Computed properties of Pt4In3Tl (Fmmm)

This crystal was built from Pt4Zn3Ga (I4/mmm) by replacing Zn by In, then replacing Ga by Tl.

Structure relaxed by PBEsol in our DFT code. Relaxed separately: the machine-learned potential PET-OMAD-S, r2SCAN (our DFT code) and optPBE-vdW (VASP).

Computing times, on virtual CPUs of a shared AMD EPYC server
Method | k-points | One run
PBEsol (our DFT code) | 9×9×9 | 80 s on 1 CPU
optPBE-vdW (VASP) | 9×9×9 | not given
r2SCAN (our DFT code) | 9×9×9 | 69 s on 1 CPU
PET-OMAD-S | n/a | under 1 s on 1 CPU
One run is the wall time to compute the 8-atom cell from scratch, at fixed geometry with those k-points, plus any analysis of its bands, orbitals and charges, which differs between methods.

A machine-learned potential finds that this structure, once disturbed, distorts and gains at least 54 meV per atom. optPBE-vdW is a nonlocal van der Waals functional whose exchange was fitted to molecular dimers. The density of states is a broadened average over interpolated bands, and can be 20% or more from the value at the Fermi level itself. A review of the runs doubts the shear modulus and bulk modulus from PET-OMAD-S, as this method may have relaxed the cell to another structure than the given one.

{"space_group": "Fmmm (No. 69)", "abc_angstrom": [6.442, 6.598, 13.406], "angles": [90, 90, 90], "sites": [["In", "4a", 0, 0, 0], ["In", "8i", 0, 0, 0.2499], ["Tl", "4b", 0, 0, 0.5], ["Pt", "16j", 0.25, 0.25, 0.1308]]}

At 0 K, PBEsol finds no imaginary vibration at the zone centre, though r2SCAN finds it unstable against strain.

Property | PBEsol | PET-OMAD-S | r2SCAN | optPBE-vdW
Formation energy (eV/atom) | −0.251 | −0.250 | −0.312 | −0.214
Volume per atom (Å³) | 17.81 | 17.81 | 18.13 | 19.05
Bulk modulus (GPa) | 147 | 138 | n/a | n/a
Density of states at E_F (states/eV per atom) | 0.39 | n/a | 0.37 | 0.41
Shear modulus (GPa) | 9 | 23 | n/a | n/a
Debye temperature from elasticity (K) | 97 | 157 | n/a | n/a
Highest phonon at Γ (cm⁻¹) | 173 | 193 | 170 | n/a

It has no band gap in PBEsol. The hybrid HSE06 in our DFT code has no result, as its relaxation didn't settle in 14 steps.